Relaxed structures: SrTiO3

One point defect at a time was put into SrTiO3: O vacancy; Ti vacancy. The perfect cell has 40 atoms. Its lattice was held, and the atoms relaxed.

A neutral O vacancy in SrTiO3 (Pm-3m), 40-atom cell, spin-polarized, relaxed in PBEsol (Quantum ESPRESSO):
{"group": "P4/mmm", "cell": {"a": 7.786, "c": 7.786}, "sites": [["O", "1b", 0, 0, 0.5], ["O", "1c", 0.5, 0.5, 0], ["O", "1d", 0.5, 0.5, 0.5], ["O", "2e", 0, 0.5, 0.5], ["O", "2f", 0, 0.5, 0], ["O", "8s", 0, 0.2461, 0.238], ["O", "8t", 0.2498, 0.5, 0.2513], ["Sr", "4j", 0.2563, 0.2563, 0], ["Sr", "4k", 0.2557, 0.2557, 0.5], ["Ti", "2g", 0, 0, 0.2589], ["Ti", "2h", 0.5, 0.5, 0.2506], ["Ti", "4i", 0, 0.5, 0.2475]]}

A neutral Ti vacancy in SrTiO3 (Pm-3m), 40-atom cell, spin-polarized, relaxed in PBEsol (Quantum ESPRESSO):
{"group": "Pm-3m", "cell": {"a": 7.786}, "sites": [["O", "6e", 0, 0, 0.2601], ["O", "6f", 0.2496, 0.5, 0.5], ["O", "12h", 0, 0.2512, 0.5], ["Sr", "8g", 0.2408, 0.2408, 0.2408], ["Ti", "1b", 0.5, 0.5, 0.5], ["Ti", "3c", 0, 0.5, 0.5], ["Ti", "3d", 0, 0, 0.5]]}
